Relaxed structures: Zr2InAs

In Zr2InAs, a fraction x of the As atoms was replaced by C. Every composition used one cell of 12 atoms with 3 of these sites, and the atoms and the lattice relaxed.

Zr2InAs (Cm), relaxed in r2SCAN (our DFT code):
{"group": "Cm", "cell": {"a": 6.333, "b": 3.659, "c": 8.047, "beta": 105.21}, "sites": [["As", "2a", 0.3886, 0, 0.1658], ["In", "2a", 0.0564, 0.5, 0.6692], ["Zr", "2a", 0.2904, 0.5, 0.3706], ["Zr", "2a", 0.4878, 0.5, 0.964]]}

Zr2InAs (Cm), relaxed in PBEsol (our DFT code):
{"group": "Cm", "cell": {"a": 6.257, "b": 3.616, "c": 7.987, "beta": 105.12}, "sites": [["As", "2a", 0.1112, 0.5, 0.8338], ["In", "2a", 0.4437, 0, 0.331], ["Zr", "2a", 0.0123, 0, 0.0364], ["Zr", "2a", 0.2095, 0, 0.6292]]}

Zr2InAs (Cm), relaxed in optPBE-vdW (VASP):
{"group": "Cm", "cell": {"a": 6.367, "b": 3.679, "c": 8.103, "beta": 105.17}, "sites": [["As", "2a", 0.1113, 0.5, 0.8341], ["In", "2a", 0.4436, 0, 0.3307], ["Zr", "2a", 0.0126, 0, 0.0371], ["Zr", "2a", 0.2093, 0, 0.6284]]}

Zr2InAs (Cm), relaxed in HSE06 (our DFT code):
{"group": "Cm", "cell": {"a": 6.292, "b": 3.636, "c": 8.064, "beta": 105.07}, "sites": [["As", "2a", 0.3887, 0, 0.1662], ["In", "2a", 0.0563, 0.5, 0.669], ["Zr", "2a", 0.29, 0.5, 0.3691], ["Zr", "2a", 0.4882, 0.5, 0.9654]]}

Zr2InAs (Cm), relaxed in LDA (CP2K):
{"group": "Cm", "cell": {"a": 6.227, "b": 3.598, "c": 7.889, "beta": 105.25}, "sites": [["As", "2a", 0.3887, 0, 0.1661], ["In", "2a", 0.0563, 0.5, 0.6692], ["Zr", "2a", 0.2907, 0.5, 0.3715], ["Zr", "2a", 0.4875, 0.5, 0.9629]]}

Zr6In3CAs2 (Cm), relaxed in PBEsol (our DFT code):
{"group": "Cm", "cell": {"a": 6.176, "b": 10.707, "c": 7.793, "beta": 105.47}, "sites": [["As", "4b", 0.3878, 0.333, 0.1649], ["C", "2a", 0.3908, 0, 0.1674], ["In", "2a", 0.0752, 0.5, 0.6786], ["In", "4b", 0.0463, 0.1733, 0.6634], ["Zr", "2a", 0.0316, 0, 0.9822], ["Zr", "2a", 0.2519, 0.5, 0.3532], ["Zr", "4b", 0.3021, 0.149, 0.354], ["Zr", "4b", 0.4739, 0.1485, 0.9814]]}

Zr6In3CAs2 (Cm), relaxed in optPBE-vdW (VASP):
{"group": "Cm", "cell": {"a": 6.284, "b": 10.896, "c": 7.901, "beta": 105.54}, "sites": [["As", "4b", 0.3876, 0.3329, 0.1642], ["C", "2a", 0.391, 0, 0.168], ["In", "2a", 0.0757, 0.5, 0.6789], ["In", "4b", 0.0461, 0.1734, 0.6634], ["Zr", "2a", 0.0338, 0, 0.9825], ["Zr", "2a", 0.251, 0.5, 0.3529], ["Zr", "4b", 0.3025, 0.1484, 0.3538], ["Zr", "4b", 0.4729, 0.1474, 0.9818]]}

Zr6In3CAs2 (Cm), relaxed in HSE06 (our DFT code):
{"group": "Cm", "cell": {"a": 6.212, "b": 10.768, "c": 7.868, "beta": 105.42}, "sites": [["As", "4b", 0.1123, 0.1671, 0.8355], ["C", "2a", 0.1089, 0.5, 0.8319], ["In", "2a", 0.4268, 0, 0.3224], ["In", "4b", 0.4531, 0.3277, 0.3366], ["Zr", "2a", 0.248, 0, 0.6485], ["Zr", "2a", 0.4674, 0.5, 0.0155], ["Zr", "4b", 0.0256, 0.3518, 0.0168], ["Zr", "4b", 0.1987, 0.3506, 0.6476]]}

Zr6In3CAs2 (Cm), relaxed in LDA (CP2K):
{"group": "Cm", "cell": {"a": 6.138, "b": 10.642, "c": 7.706, "beta": 105.54}, "sites": [["As", "4b", 0.1122, 0.1671, 0.835], ["C", "2a", 0.1092, 0.5, 0.8329], ["In", "2a", 0.4225, 0, 0.321], ["In", "4b", 0.4548, 0.3257, 0.3365], ["Zr", "2a", 0.2478, 0, 0.6461], ["Zr", "2a", 0.4686, 0.5, 0.0188], ["Zr", "4b", 0.0263, 0.3514, 0.0196], ["Zr", "4b", 0.1978, 0.3512, 0.6451]]}

Zr6In3C2As (Cm), relaxed in PBEsol (our DFT code):
{"group": "Cm", "cell": {"a": 5.965, "b": 10.341, "c": 7.759, "beta": 104.91}, "sites": [["As", "2a", 0.0549, 0, 0.1686], ["C", "4b", 0.0554, 0.3334, 0.1646], ["In", "2a", 0.213, 0, 0.6577], ["In", "4b", 0.2278, 0.3375, 0.673], ["Zr", "2a", 0.1333, 0.5, 0.9927], ["Zr", "2a", 0.48, 0, 0.3421], ["Zr", "4b", 0.1795, 0.1812, 0.9936], ["Zr", "4b", 0.4315, 0.3168, 0.3428]]}

Zr6In3C2As (Cm), relaxed in HSE06 (our DFT code):
{"group": "Cm", "cell": {"a": 6.008, "b": 10.414, "c": 7.816, "beta": 104.91}, "sites": [["As", "2a", 0.2785, 0, 0.8321], ["C", "4b", 0.278, 0.3334, 0.8357], ["In", "2a", 0.1183, 0, 0.341], ["In", "4b", 0.1068, 0.3365, 0.3277], ["Zr", "2a", 0.1987, 0.5, 0.0049], ["Zr", "2a", 0.3558, 0.5, 0.6597], ["Zr", "4b", 0.1532, 0.1811, 0.0041], ["Zr", "4b", 0.4016, 0.1823, 0.6592]]}

Zr2InC (Cm), relaxed in r2SCAN (our DFT code):
{"group": "Cm", "cell": {"a": 5.812, "b": 3.355, "c": 7.793, "beta": 104.39}, "sites": [["C", "2a", 0.1118, 0.5, 0.8352], ["In", "2a", 0.4439, 0, 0.332], ["Zr", "2a", 0.2223, 0, 0.6669], ["Zr", "2a", 0.4988, 0.5, 0.9963]]}

Zr2InC (started in Cm), relaxed in PBEsol (our DFT code):
{"group": "R3m", "cell": {"a": 3.323, "c": 22.459}, "sites": [["C", "3a", 0, 0, 0.6115], ["In", "3a", 0, 0, 0.444], ["Zr", "3a", 0, 0, 0.2223], ["Zr", "3a", 0, 0, 0.9989]]}

Zr2InC (Cm), relaxed in optPBE-vdW (VASP):
{"group": "Cm", "cell": {"a": 5.837, "b": 3.37, "c": 7.824, "beta": 104.4}, "sites": [["C", "2a", 0.1118, 0.5, 0.8351], ["In", "2a", 0.4439, 0, 0.3319], ["Zr", "2a", 0.2224, 0, 0.6671], ["Zr", "2a", 0.4988, 0.5, 0.9963]]}

Zr2InC (Cm), relaxed in HSE06 (our DFT code):
{"group": "Cm", "cell": {"a": 5.788, "b": 3.342, "c": 7.786, "beta": 104.35}, "sites": [["C", "2a", 0.1118, 0.5, 0.8351], ["In", "2a", 0.444, 0, 0.3322], ["Zr", "2a", 0.2226, 0, 0.6679], ["Zr", "2a", 0.4984, 0.5, 0.9951]]}
